Relaxed structures: NaPdO6I

The amount of S in NaPdO6I was varied, by putting it in place of one O atom in cells of 27 and 9 atoms. In each cell the atoms and the lattice relaxed.

NaPdO6I (P312), relaxed in PBEsol (Quantum ESPRESSO):
{"group": "P312", "cell": {"a": 5.149, "c": 5.204}, "sites": [["I", "1f", "2/3", "1/3", 0.5], ["Na", "1a", 0, 0, 0], ["O", "6l", 0.3736, 0.0125, 0.7068], ["Pd", "1d", "1/3", "2/3", 0.5]]}

NaPdO6I (P312), relaxed in MS0 (VASP):
{"group": "P312", "cell": {"a": 5.14, "c": 5.126}, "sites": [["I", "1f", "2/3", "1/3", 0.5], ["Na", "1a", 0, 0, 0], ["O", "6l", 0.3727, 0.0126, 0.7085], ["Pd", "1d", "1/3", "2/3", 0.5]]}

S substituting for O in NaPdO6I (P312), 5.56% S, relaxed in HSE06 (VASP):
27
Lattice="4.9221 0.0142 5.155 -2.7743 4.4764 5.48 -2.7851 -4.4659 5.4655" pbc="T T T"
O -0.95 -1.703 3.772
O -1.064 1.649 3.761
S 1.789 -0.054 4.101
Na -0.634 0.035 5.511
O 0.746 1.594 6.848
O 0.557 -1.648 6.914
O 2.999 0.092 6.874
O -1.901 -2.796 7.035
O -2.312 0.089 7.043
O -2.043 2.771 7.084
Pd 2.284 -1.448 7.914
I 2.279 1.5 7.887
I -0.292 -2.894 8.027
Pd -2.887 -1.463 8.135
Pd -0.32 2.928 8.057
I -2.902 1.485 8.152
O 1.321 -2.773 9.003
O 1.666 0.093 8.992
O 1.42 2.753 8.997
O -1.139 -1.558 9.073
O -1.284 1.53 9.108
O -3.543 0.074 9.216
Na -0.385 0.004 10.725
Na -5.525 -0.008 10.921
O 0.342 -1.658 12.297
O 0.44 1.648 12.309
O -2.506 0.09 12.494

S substituting for O in NaPdO6I (P312), 5.56% S, relaxed in PBEsol (Quantum ESPRESSO):
27
Lattice="4.9641 0.0131 5.13 -2.7992 4.5185 5.4538 -2.8109 -4.5118 5.4423" pbc="T T T"
O -0.96 -1.704 3.783
O -1.053 1.661 3.766
S 1.819 -0.067 4.115
Na -0.627 0.036 5.486
O 3.016 0.077 6.806
O 0.73 1.623 6.793
O 0.573 -1.661 6.852
O -1.935 -2.824 6.972
O -2.341 0.073 6.976
O -2.045 2.799 7.018
Pd 2.302 -1.464 7.879
I 2.297 1.511 7.852
I -0.299 -2.928 7.991
Pd -0.319 2.957 8.022
Pd -2.915 -1.481 8.096
I -2.927 1.497 8.115
O 1.341 -2.801 8.991
O 1.67 0.081 8.979
O 1.429 2.788 8.989
O -1.161 -1.56 9.052
O -1.274 1.537 9.085
O -3.577 0.059 9.204
Na -0.421 0 10.699
Na -5.581 -0.007 10.872
O 0.346 -1.673 12.212
O 0.428 1.667 12.226
O -2.524 0.067 12.404

S substituting for O in NaPdO6I (P312), 5.56% S, relaxed in r2SCAN (VASP):
27
Lattice="4.965 0.0191 5.0531 -2.7733 4.5079 5.3518 -2.7867 -4.4916 5.3316" pbc="T T T"
O -0.947 -1.713 3.727
O -1.067 1.662 3.724
S 1.796 -0.053 4.045
Na -0.607 0.039 5.382
O 0.586 -1.648 6.716
O 3.064 0.103 6.714
O 0.775 1.599 6.665
O -1.891 -2.81 6.825
O -2.308 0.094 6.84
O -2.033 2.79 6.878
Pd 2.319 -1.45 7.747
I 2.315 1.515 7.726
I -0.273 -2.909 7.833
Pd -2.884 -1.468 7.946
Pd -0.298 2.953 7.87
I -2.897 1.498 7.964
O 1.344 -2.794 8.833
O 1.682 0.102 8.838
O 1.449 2.783 8.838
O -1.119 -1.556 8.89
O -1.265 1.533 8.926
O -3.552 0.08 9.039
Na -0.343 0.018 10.484
Na -5.526 0.005 10.656
O 0.376 -1.659 11.99
O 0.479 1.666 12.003
O -2.468 0.098 12.157

S substituting for O in NaPdO6I (P312), 16.7% S, relaxed in HSE06 (VASP):
9
Lattice="5.188 0.0219 -0.4126 -2.5739 4.5855 0.227 -0.4131 0.0225 5.5573" pbc="T T T"
Na 4.825 0.039 -0.175
O 3.286 2.873 1.384
O 3.014 0.11 1.478
O 0.871 1.723 1.49
I 2.444 1.606 2.482
Pd -0.152 3.053 2.739
O 1.633 2.915 3.602
O -1.083 1.667 3.818
S -0.846 4.556 4.255

S substituting for O in NaPdO6I (P312), 16.7% S, relaxed in PBEsol (Quantum ESPRESSO):
9
Lattice="5.2307 0.0254 -0.4195 -2.5931 4.6161 0.2191 -0.4275 0.0096 5.502" pbc="T T T"
Na 4.865 0.037 -0.186
O 3.324 2.887 1.321
O 3.013 0.084 1.413
O 0.854 1.752 1.439
I 2.458 1.612 2.455
Pd -0.155 3.068 2.71
O 1.645 2.962 3.589
O -1.073 1.654 3.805
S -0.86 4.573 4.241

S substituting for O in NaPdO6I (P312), 16.7% S, relaxed in r2SCAN (VASP):
9
Lattice="5.2206 0.0268 -0.3823 -2.5851 4.6026 0.2206 -0.3926 0.0331 5.4397" pbc="T T T"
Na 4.848 0.039 -0.179
O 3.327 2.894 1.337
O 3.058 0.118 1.433
O 0.891 1.742 1.432
I 2.472 1.622 2.446
Pd -0.138 3.071 2.693
O 1.66 2.948 3.574
O -1.08 1.665 3.773
S -0.847 4.579 4.22
